Relaxed structures: ZrI2Cl

In ZrI2Cl, one Zr atom in 8 was replaced by Hf or Ta. All runs used one cell of 32 atoms, in which the atoms and the lattice relaxed.

ZrI2Cl (Ama2), relaxed in rVV10 (our DFT code):
{"group": "Ama2", "cell": {"a": 6.38, "b": 7.211, "c": 12.181}, "sites": [["Cl", "4b", 0.25, 0.367, 0.6505], ["I", "4b", 0.25, 0.3226, 0.3304], ["I", "4b", 0.25, 0.3415, 0.0096], ["Zr", "4a", 0, 0, 0.0011]]}

ZrI2Cl (Ama2), relaxed in HSE06+D3(BJ) (our DFT code):
{"group": "Ama2", "cell": {"a": 6.278, "b": 7.073, "c": 11.943}, "sites": [["Cl", "4b", 0.25, 0.3677, 0.6515], ["I", "4b", 0.25, 0.3251, 0.3302], ["I", "4b", 0.25, 0.3409, 0.0078], ["Zr", "4a", 0, 0, 0.0021]]}

ZrI2Cl (Ama2), relaxed in optB88-vdW (CP2K):
{"group": "Ama2", "cell": {"a": 6.379, "b": 7.281, "c": 12.324}, "sites": [["Cl", "4b", 0.25, 0.3724, 0.6479], ["I", "4b", 0.25, 0.3222, 0.3318], ["I", "4b", 0.25, 0.3378, 0.0116], ["Zr", "4a", 0, 0, 0.0003]]}

Hf substituting for Zr in ZrI2Cl (Ama2), 1 in 8, relaxed in r2SCAN+D3(BJ) (our DFT code):
32
Lattice="-6.3342 7.3002 0 6.3278 7.2944 0 0 0 -12.3974" pbc="T T T"
Zr -0.003 7.297 -12.358
I 1.558 2.418 -12.288
I -1.564 12.176 -12.288
I -1.599 4.865 -12.232
I 1.593 9.729 -12.232
Cl -4.794 6.38 -10.626
Cl 1.604 6.371 -10.583
Cl -1.61 8.223 -10.583
Cl 4.787 8.214 -10.626
I 1.581 2.373 -8.252
I -1.588 12.221 -8.252
I -1.584 4.932 -8.243
I 1.578 9.662 -8.243
Zr -0.002 3.648 -6.194
Zr 3.164 3.647 -6.194
Zr -3.167 3.65 -6.193
Zr -0.005 10.946 -6.194
I -4.749 6.086 -6.059
I 4.743 8.509 -6.059
I 1.582 6.081 -6.044
I -1.588 8.514 -6.044
Cl 1.581 2.717 -4.393
Cl -1.584 4.566 -4.384
Cl 1.577 10.028 -4.384
Cl -1.588 11.878 -4.393
I -4.776 6.049 -2.063
I 4.77 8.545 -2.063
I 1.549 6.005 -2.037
I -1.556 8.589 -2.037
Hf 0 0 0.001
Zr -3.163 7.302 -0.025
Zr 3.157 7.293 -0.025

Hf substituting for Zr in ZrI2Cl (Ama2), 1 in 8, relaxed in rVV10 (our DFT code):
32
Lattice="-6.3743 7.214 0 6.3671 7.2075 0 0 0 -12.1835" pbc="T T T"
Hf 0 0 -12.178
Zr -3.178 7.217 -12.181
Zr -0.004 7.211 -12.154
Zr 3.171 7.204 -12.181
I 1.57 2.45 -12.088
I -1.606 4.747 -12.053
I 1.599 9.674 -12.053
I -1.578 11.972 -12.088
Cl -4.824 6.264 -10.376
Cl 4.816 8.157 -10.376
Cl 1.601 6.249 -10.342
Cl -1.608 8.172 -10.342
I 1.591 2.326 -8.159
I -1.594 4.89 -8.153
I 1.586 9.532 -8.153
I -1.598 12.095 -8.159
Zr -3.187 3.607 -6.074
Zr -0.002 3.605 -6.074
Zr 3.184 3.604 -6.074
Zr -0.005 10.816 -6.074
I -4.779 6.073 -5.976
I 1.591 6.068 -5.964
I 4.771 8.348 -5.976
I -1.598 8.353 -5.964
Cl 1.591 2.637 -4.257
Cl -1.598 11.785 -4.257
Cl -1.594 4.561 -4.249
Cl 1.587 9.86 -4.249
I 1.575 5.919 -2.061
I -4.797 5.956 -2.071
I -1.582 8.502 -2.061
I 4.789 8.465 -2.071

Hf substituting for Zr in ZrI2Cl (Ama2), 1 in 8, relaxed in HSE06+D3(BJ) (our DFT code):
32
Lattice="-6.2759 7.0774 0 6.2688 7.0711 0 0 0 -11.9572" pbc="T T T"
Hf 0 0 -11.931
I 1.551 2.401 -11.874
Zr -0.004 7.074 -11.899
I -1.558 11.748 -11.874
I -1.577 4.663 -11.839
I 1.57 9.486 -11.839
Cl -4.74 6.149 -10.177
Cl 4.733 8 -10.177
Cl 1.581 6.146 -10.143
Cl -1.588 8.003 -10.143
I 1.567 2.3 -8.009
I -1.571 4.782 -8.001
I 1.564 9.367 -8.001
I -1.574 11.849 -8.009
Zr -0.001 3.537 -5.953
Zr 3.134 3.536 -5.951
Zr -0.006 10.611 -5.953
Zr -3.138 3.539 -5.95
I 1.567 5.949 -5.872
I -4.706 5.953 -5.885
I -1.574 8.2 -5.872
I 4.699 8.196 -5.885
Cl 1.566 2.596 -4.167
Cl -1.569 4.468 -4.161
Cl 1.562 9.681 -4.161
Cl -1.573 11.552 -4.167
I -4.738 5.847 -2.038
I 1.529 5.82 -2.02
I -1.536 8.328 -2.02
I 4.731 8.302 -2.038
Zr -3.133 7.077 -0.013
Zr 3.126 7.072 -0.013

Hf substituting for Zr in ZrI2Cl (Ama2), 1 in 8, relaxed in optB88-vdW (CP2K):
32
Lattice="-6.3725 7.2799 0 6.3651 7.2733 0 0 0 -12.3188" pbc="T T T"
Hf 0 0 -12.313
Zr -0.004 7.277 -12.296
I 1.565 2.444 -12.202
I -1.608 4.818 -12.162
I 1.601 9.735 -12.162
I -1.572 12.109 -12.202
Cl 1.603 6.345 -10.486
Cl -4.832 6.355 -10.529
Cl -1.61 8.208 -10.486
Cl 4.825 8.198 -10.529
I 1.59 2.343 -8.235
I -1.594 4.939 -8.226
I 1.586 9.614 -8.226
I -1.598 12.21 -8.235
Zr -3.186 3.64 -6.151
Zr -0.002 3.637 -6.153
Zr 3.183 3.637 -6.154
Zr -0.006 10.916 -6.153
I -4.777 6.103 -6.016
I 1.59 6.097 -6.005
I 4.77 8.45 -6.016
I -1.597 8.456 -6.005
Cl 1.591 2.7 -4.335
Cl -1.593 4.563 -4.326
Cl 1.586 9.99 -4.326
Cl -1.599 11.853 -4.335
I -4.804 6.012 -2.073
I 1.573 5.97 -2.067
I 4.797 8.541 -2.073
I -1.58 8.584 -2.067
Zr -3.178 7.284 -0.011
Zr 3.171 7.269 -0.011

Ta substituting for Zr in ZrI2Cl (Ama2), 1 in 8, relaxed in r2SCAN+D3(BJ) (our DFT code):
32
Lattice="-6.2918 7.3045 0 6.2703 7.2849 0 0 0 -12.4155" pbc="T T T"
Ta 0 0 -12.399
I -1.6 4.882 -12.334
I 1.578 9.707 -12.334
I 1.518 2.409 -12.129
I -1.539 12.18 -12.129
Cl 1.569 6.39 -10.691
Cl -1.591 8.199 -10.691
Cl -4.792 6.371 -10.638
Cl 4.77 8.219 -10.638
I -1.579 4.913 -8.27
I 1.558 9.677 -8.27
I 1.557 2.345 -8.237
I -1.578 12.244 -8.237
Zr -0.006 3.649 -6.196
Zr 3.135 3.642 -6.201
Zr -3.146 3.652 -6.194
Zr -0.016 10.94 -6.196
I 1.564 6.084 -6.097
I -1.586 8.506 -6.097
I -4.712 6.09 -6.004
I 4.69 8.499 -6.004
Cl 1.566 2.743 -4.378
Cl -1.574 4.594 -4.393
Cl 1.552 9.995 -4.393
Cl -1.588 11.846 -4.378
I 1.636 6.036 -2.116
I -1.658 8.553 -2.116
I -4.886 5.918 -1.967
I 4.865 8.671 -1.967
Zr -3.238 7.3 -0.058
Zr -0.011 7.295 -0.086
Zr 3.216 7.289 -0.058

Ta substituting for Zr in ZrI2Cl (Ama2), 1 in 8, relaxed in rVV10 (our DFT code):
32
Lattice="-6.3298 7.2232 0 6.3063 7.2022 0 0 0 -12.1953" pbc="T T T"
Ta 0 0 -12.183
I -1.619 4.772 -12.12
I 1.596 9.653 -12.12
I 1.511 2.453 -11.986
I -1.535 11.972 -11.986
Cl -4.828 6.284 -10.357
Cl 1.586 6.276 -10.415
Cl -1.61 8.15 -10.415
Cl 4.805 8.141 -10.357
I 1.569 2.307 -8.152
I -1.587 4.883 -8.18
I 1.563 9.542 -8.18
I -1.593 12.118 -8.152
Zr -3.165 3.612 -6.081
Zr -0.007 3.608 -6.081
Zr 3.153 3.601 -6.08
Zr -0.017 10.817 -6.081
I 1.573 6.073 -5.998
I -1.597 8.353 -5.998
I -4.743 6.079 -5.938
I 4.719 8.347 -5.938
Cl -1.586 4.583 -4.26
Cl 1.563 9.842 -4.26
Cl 1.571 2.663 -4.243
Cl -1.595 11.762 -4.243
I 1.629 5.94 -2.091
I -1.652 8.485 -2.091
I -4.884 5.884 -2.038
I 4.861 8.541 -2.038
Zr -3.273 7.213 -0.022
Zr -0.012 7.213 -0.036
Zr 3.249 7.213 -0.022

Ta substituting for Zr in ZrI2Cl (Ama2), 1 in 8, relaxed in HSE06+D3(BJ) (our DFT code):
32
Lattice="-6.2284 7.0782 0 6.2087 7.0605 0 0 0 -11.9739" pbc="T T T"
Ta 0 0 -11.946
I -1.588 4.682 -11.912
I 1.569 9.457 -11.912
I 1.501 2.395 -11.72
I -1.521 11.744 -11.72
Cl -4.733 6.142 -10.2
Cl 1.559 6.154 -10.244
Cl -1.579 7.984 -10.244
Cl 4.714 7.997 -10.2
I 1.543 2.256 -7.985
I -1.559 4.756 -8.034
I 1.539 9.383 -8.034
I -1.563 11.882 -7.985
Zr -3.114 3.539 -5.96
Zr -0.006 3.534 -5.956
Zr 3.104 3.53 -5.961
Zr -0.014 10.604 -5.956
I 1.545 5.947 -5.924
I -1.564 8.191 -5.924
I -4.661 5.957 -5.822
I 4.642 8.181 -5.822
Cl 1.551 2.618 -4.155
Cl -1.56 4.493 -4.174
Cl 1.54 9.646 -4.174
Cl -1.571 11.52 -4.155
I 1.614 5.823 -2.09
I -1.634 8.316 -2.09
I -4.83 5.723 -1.946
I 4.81 8.416 -1.946
Zr -0.01 7.069 -0.071
Zr -3.193 7.083 -0.05
Zr 3.173 7.056 -0.05

Ta substituting for Zr in ZrI2Cl (Ama2), 1 in 8, relaxed in optB88-vdW (CP2K):
32
Lattice="-6.3318 7.2871 0 6.3126 7.2696 0 0 0 -12.3419" pbc="T T T"
Ta 0 0 -12.327
I -1.618 4.84 -12.239
I 1.599 9.717 -12.239
I 1.517 2.445 -12.103
I -1.536 12.112 -12.103
Cl 1.586 6.365 -10.575
Cl -1.606 8.191 -10.575
Cl -4.831 6.377 -10.532
Cl 4.812 8.18 -10.532
I -1.586 4.93 -8.258
I 1.567 9.627 -8.258
I 1.572 2.322 -8.229
I -1.592 12.235 -8.229
Zr -3.166 3.644 -6.163
Zr -0.006 3.64 -6.163
Zr 3.156 3.635 -6.162
Zr -0.013 10.917 -6.163
I -4.743 6.108 -5.984
I 1.574 6.102 -6.039
I 4.724 8.448 -5.984
I -1.593 8.455 -6.039
Cl 1.575 2.718 -4.33
Cl -1.585 4.586 -4.341
Cl 1.566 9.971 -4.341
Cl -1.594 11.839 -4.33
I 1.627 5.981 -2.103
I -1.647 8.575 -2.103
I -4.882 5.937 -2.036
I 4.862 8.619 -2.036
Zr -0.01 7.278 -0.054
Zr -3.256 7.285 -0.037
Zr 3.237 7.272 -0.037
